Crystal record: CdLa2 (Cmcm)

CdLa2 was derived from MgLa2 (Cmcm) by replacing Mg by Cd.

We optimised the atoms and lattice with plane-wave PBEsol, keeping the symmetry. For comparison we relaxed it with the hybrid HSE06, the machine-learned potential PET-MAD-S 1.6 and r2SCAN.

Computing times, on virtual CPUs of a shared Intel Xeon server
Method | k-points | One run
PBEsol | 10×7×10 | 2.7 min on 1 CPU
r2SCAN | 10×7×10 | 2.6 min on 1 CPU
HSEsol | 8×6×8 | 1.9 min on 8 CPUs
HSE06 | 8×6×8 | 2.1 min on 8 CPUs
PET-MAD-S 1.6 | n/a | under 1 s on 1 CPU
One run is the wall time to compute the 6-atom cell from scratch, at fixed geometry with those k-points, plus any analysis of its bands, orbitals and charges, which differs between methods.

HSE06 tends to make a metal's bands too wide and its moments too large, so a GGA is often nearer to measurement. The density of states is a broadened average over interpolated bands, and can be 20% or more from the value at the Fermi level itself.

Property | Method and value
Formation energy (eV/atom) | PBEsol gives −0.198, HSE06 gives −0.265, PET-MAD-S 1.6 gives −0.246, r2SCAN gives −0.256
Volume per atom (Å³) | PBEsol gives 30.78, HSE06 gives 33.60, PET-MAD-S 1.6 gives 31.54, r2SCAN gives 33.03
Bulk modulus (GPa) | r2SCAN gives 37
Density of states at E_F (states/eV per atom) | PBEsol gives 1.03, HSE06 gives 0.91, r2SCAN gives 1.02
Shear modulus (GPa) | r2SCAN gives 17
Debye temperature from elasticity (K) | r2SCAN gives 169
Highest phonon at Γ (cm⁻¹) | PBEsol gives 113, HSE06 gives 107, PET-MAD-S 1.6 gives 105, r2SCAN gives 106

It has no band gap in PBEsol, and the states at the Fermi level are mainly La d. It has none in HSEsol or HSE06 either.

At 0 K, PBEsol finds a vibration that is very soft or unstable, though r2SCAN finds no imaginary vibration at the zone centre.

Orthorhombic, Cmcm (No. 63), with a = 3.807 Å, b = 17.262 Å, c = 5.620 Å
Cd 4c (0, 0.5723, 1/4)
La 4c (0, 0.0841, 3/4), 4c (0, 0.2291, 1/4)